Relaxed structures: Sr2Ir4SnSb3

One point defect at a time was put into Sr2Ir4SnSb3: Sr vacancy; Sb vacancy (4-fold site); Sb-on-Ir antisite (site 3 of 3). The perfect cell has 30 atoms. Its lattice was held, and the atoms relaxed.

Sr2Ir4SnSb3 (P-4m2), relaxed in r2SCAN:
{"group": "P-4m2", "cell": {"a": 4.487, "c": 10.899}, "sites": [["Ir", "1a", 0, 0, 0], ["Ir", "1b", 0.5, 0.5, 0], ["Ir", "2g", 0, 0.5, 0.371], ["Sb", "1d", 0, 0, 0.5], ["Sb", "2g", 0, 0.5, 0.133], ["Sn", "1c", 0.5, 0.5, 0.5], ["Sr", "2g", 0, 0.5, 0.7504]]}

Sr2Ir4SnSb3 (P-4m2), relaxed in PBEsol:
{"group": "P-4m2", "cell": {"a": 4.452, "c": 10.878}, "sites": [["Ir", "1a", 0, 0, 0], ["Ir", "1b", 0.5, 0.5, 0], ["Ir", "2g", 0, 0.5, 0.3703], ["Sb", "1d", 0, 0, 0.5], ["Sb", "2g", 0, 0.5, 0.1333], ["Sn", "1c", 0.5, 0.5, 0.5], ["Sr", "2g", 0, 0.5, 0.7503]]}

A neutral Sr vacancy in Sr2Ir4SnSb3 (P-4m2), 30-atom cell, relaxed in r2SCAN:
29
Lattice="4.487 4.487 0 -8.974 4.487 0 0 0 10.8991" pbc="T T T"
Ir -4.487 4.487 0.028
Ir -2.243 6.73 0.019
Sb -2.189 4.435 1.447
Sb -6.784 4.539 1.447
Sb 2.243 4.487 1.478
Sr -4.496 2.257 2.717
Sr -4.478 6.717 2.717
Ir -6.718 4.461 4.048
Ir -2.256 4.513 4.048
Ir 2.243 4.487 4.064
Sb 0.002 0.014 5.419
Sn 2.213 2.234 5.404
Sn -2.213 2.253 5.404
Sb -0.002 4.473 5.419
Sb -4.487 4.487 5.461
Sn -2.243 6.73 5.477
Ir -4.469 2.237 6.855
Ir 0 2.243 6.869
Ir -4.505 6.736 6.855
Sr -6.741 4.493 8.184
Sr -2.233 4.481 8.184
Sr 2.243 4.487 8.157
Sb 0 2.243 9.478
Sb -4.494 2.252 9.46
Sb -4.48 6.722 9.46
Ir -2.263 2.215 10.891
Ir 2.263 2.272 10.891
Ir 0.03 4.507 10.894
Ir 4.457 4.467 10.894

A neutral Sr vacancy in Sr2Ir4SnSb3 (P-4m2), 30-atom cell, relaxed in PBEsol:
29
Lattice="4.4522 4.4522 0 -8.9044 4.4522 0 0 0 10.8777" pbc="T T T"
Ir -4.452 4.452 0.031
Ir -2.226 6.678 0.024
Sb -2.17 4.398 1.447
Sb -6.735 4.506 1.447
Sb 2.226 4.452 1.481
Sr -4.464 2.243 2.712
Sr -4.44 6.662 2.712
Ir -6.663 4.422 4.032
Ir -2.241 4.482 4.032
Ir 2.226 4.452 4.049
Sb 0.003 0.011 5.409
Sn -2.199 2.238 5.394
Sn 2.199 2.215 5.394
Sb -0.003 4.441 5.409
Sb -4.452 4.452 5.453
Sn -2.226 6.678 5.471
Ir -4.432 2.22 6.85
Ir 0 2.226 6.861
Ir -4.472 6.685 6.85
Sr 2.226 4.452 8.14
Sr -2.214 4.445 8.168
Sr -6.691 4.459 8.168
Sb -4.463 2.238 9.437
Sb -4.442 6.666 9.437
Sb 0 2.226 9.453
Ir -2.246 2.196 10.865
Ir 2.246 2.256 10.865
Ir 4.421 4.431 10.868
Ir 0.031 4.473 10.868

A neutral Sb vacancy (4-fold site) in Sr2Ir4SnSb3 (P-4m2), 30-atom cell, relaxed in r2SCAN:
{"group": "C222", "cell": {"a": 6.346, "b": 19.037, "c": 10.899}, "sites": [["Ir", "2a", 0, 0, 0], ["Ir", "2b", 0, 0.5, 0], ["Ir", "4g", 0, 0.1682, 0], ["Ir", "4g", 0, 0.3321, 0], ["Ir", "4k", 0.25, 0.25, 0.3769], ["Ir", "8l", 0.2383, 0.4159, 0.6352], ["Sb", "4h", 0, 0.3331, 0.5], ["Sb", "4k", 0.25, 0.25, 0.1364], ["Sb", "8l", 0.2493, 0.084, 0.8703], ["Sn", "2c", 0, 0.5, 0.5], ["Sn", "4h", 0, 0.157, 0.5], ["Sr", "4k", 0.25, 0.25, 0.7464], ["Sr", "8l", 0.2474, 0.0815, 0.2523]]}

A neutral Sb vacancy (4-fold site) in Sr2Ir4SnSb3 (P-4m2), 30-atom cell, relaxed in PBEsol:
{"group": "C222", "cell": {"a": 6.296, "b": 18.889, "c": 10.878}, "sites": [["Ir", "2a", 0, 0, 0], ["Ir", "2b", 0, 0.5, 0], ["Ir", "4g", 0, 0.1686, 0], ["Ir", "4g", 0, 0.3316, 0], ["Ir", "4k", 0.25, 0.25, 0.3769], ["Ir", "8l", 0.24, 0.4168, 0.6357], ["Sb", "4h", 0, 0.3337, 0.5], ["Sb", "4k", 0.25, 0.25, 0.1376], ["Sb", "8l", 0.2493, 0.0843, 0.8702], ["Sn", "2c", 0, 0.5, 0.5], ["Sn", "4h", 0, 0.157, 0.5], ["Sr", "4k", 0.25, 0.25, 0.7455], ["Sr", "8l", 0.2478, 0.0814, 0.2519]]}

A neutral Sb-on-Ir antisite (site 3 of 3) in Sr2Ir4SnSb3 (P-4m2), 30-atom cell, relaxed in r2SCAN:
30
Lattice="4.487 4.487 0 -8.974 4.487 0 0 0 10.8991" pbc="T T T"
Ir -2.483 2.369 0.052
Ir -0.12 4.736 0.054
Ir -6.491 6.605 0.052
Ir -4.367 8.725 0.054
Sb 2.243 4.487 1.318
Sb -6.664 4.412 1.49
Sb -2.31 4.562 1.49
Sr 0 2.243 2.645
Sr -4.497 2.273 2.669
Sr -4.477 6.701 2.669
Ir 2.243 4.487 3.934
Ir -6.733 4.487 4.058
Ir -2.241 4.487 4.058
Sn -2.273 2.231 5.33
Sb 0.019 4.59 5.271
Sn -6.701 6.743 5.33
Sb -4.506 8.87 5.271
Sb -4.487 4.487 5.439
Sn -2.243 6.73 5.449
Ir 0.031 6.707 6.78
Ir -4.518 6.754 6.78
Sb 0 2.243 7.232
Sr -6.745 4.497 8.159
Sr -2.229 4.477 8.159
Sr 2.243 4.487 8.363
Sb -4.562 2.323 9.339
Sb -4.412 6.651 9.339
Sb 0 2.243 10.096
Ir -4.487 4.487 10.855
Ir -2.243 6.73 10.854

A neutral Sb-on-Ir antisite (site 3 of 3) in Sr2Ir4SnSb3 (P-4m2), 30-atom cell, relaxed in PBEsol:
30
Lattice="4.4522 4.4522 0 -8.9044 4.4522 0 0 0 10.8777" pbc="T T T"
Ir -2.477 2.352 0.049
Ir -6.428 6.553 0.049
Ir -0.122 4.71 0.052
Ir -4.33 8.646 0.052
Sb 2.226 4.452 1.305
Sb -6.609 4.377 1.493
Sb -2.296 4.528 1.493
Sr 0 2.226 2.631
Sr -4.462 2.253 2.671
Sr -4.442 6.652 2.671
Ir 2.226 4.452 3.897
Ir -6.677 4.449 4.043
Ir -2.228 4.456 4.043
Sn -2.238 2.209 5.319
Sn 2.238 2.243 5.319
Sb 0.023 4.536 5.264
Sb -4.475 8.82 5.264
Sb -4.452 4.452 5.433
Sn -2.226 6.678 5.445
Ir 0.041 6.648 6.767
Ir -4.493 6.709 6.767
Sb 0 2.226 7.244
Sr -2.21 4.439 8.142
Sr -6.694 4.466 8.142
Sr 2.226 4.452 8.368
Sb -4.535 2.311 9.306
Sb -4.369 6.593 9.306
Sb 0 2.226 10.086
Ir -4.452 4.452 10.832
Ir -2.226 6.678 10.833
